Tetragonal Pd3FeAg2 from first principles

Pd3FeAg2 was built from Pd3NiCu2 (P4/mmm) by replacing Ni by Fe, then replacing Cu by Ag.

How was it computed?
Our DFT code relaxed the cell in r2SCAN, with our DFT code's soft PAW datasets, plane waves to 500 eV, Gaussian smearing of 0.1 eV. A copy was also relaxed with the hybrid HSE06 (our DFT code) and PBEsol (our DFT code).

Computing times, on virtual CPUs of a shared AMD EPYC server
Method | k-points | One run
r2SCAN (our DFT code) | 12×12×4 | 90 s on 1 CPU
r2SCAN (VASP) | 12×12×4 | not given
PBEsol (our DFT code) | 12×12×4 | 76 s on 1 CPU
r2SCAN (our DFT code, second run) | 12×12×4 | 60 s on 1 CPU
MS-B86bl (VASP) | 12×12×4 | not given
HSE06 (our DFT code) | 10×10×3 | 45 s on 8 CPUs
HSEsol (our DFT code) | 10×10×3 | 53 s on 8 CPUs
PBEsol+DMFT (w2dynamics) | 16×16×4 | not given
One run is the wall time to compute the 6-atom cell from scratch, at fixed geometry with those k-points, plus any analysis of its bands, orbitals and charges, which differs between methods. DMFT's k-points and times are for primitive cells, which can have fewer atoms, and one run covers its bands and all the iterations of its loop.

The cell's proportions changed by 45% as it relaxed. r2SCAN tends to overstate a metal's moments. HSE06 tends to make a metal's bands too wide and its moments too large, so a GGA is often nearer to measurement. Bulk Pd3FeAg2 was computed with parallel spins. At its relaxed geometry under PBEsol, the lower of two antiparallel starts ends within 15 meV per magnetic atom, so the true order is left open.

Where are the atoms?
The crystal is tetragonal (P4/mmm). Its primitive cell in extended XYZ format, in Å:
6
Lattice="2.9008 0 0 0 2.9008 0 0 0 10.971" pbc="T T T"
Fe 0 0 0
Ag 0 0 3.573
Ag 0 0 7.398
Pd 1.45 1.45 5.485
Pd 1.45 1.45 1.58
Pd 1.45 1.45 9.39

What is known of its stability?
At 0 K, r2SCAN finds no imaginary vibration at the zone centre.

What does the calculation predict?
Formation energy (eV/atom): r2SCAN gives −0.113, HSE06 gives −0.243, PBEsol gives −0.048
Spin moment per atom (μB): r2SCAN gives 0.65, HSE06 gives 0.69, PBEsol gives 0.62
Volume per atom (Å³): r2SCAN gives 15.39, HSE06 gives 15.64, PBEsol gives 14.79
Bulk modulus (GPa): PBEsol gives 164

It has no band gap in r2SCAN, and the states at the Fermi level are mainly Pd d and Fe d. It has none in HSE06 or HSEsol either. Local-orbital BLYP in the program SIESTA disagrees on the volume per atom, giving 16.81 Å³. The machine-learned potential SevenNet-l3i5 has no result, as it relaxes the parent to another structure. Dynamical mean-field theory (PBEsol+DMFT in w2dynamics; U = 6.6 eV and J = 0.82 eV on Fe d; U = 5.1 eV and J = 0.7 eV on Pd d) describes the paramagnet at 600 K. Such results depend on U and J. The paramagnet is a metal whose carriers scatter strongly off the large moments of Fe, so no mass enhancement is given. It has unscreened d moments of up to 2.9 μB.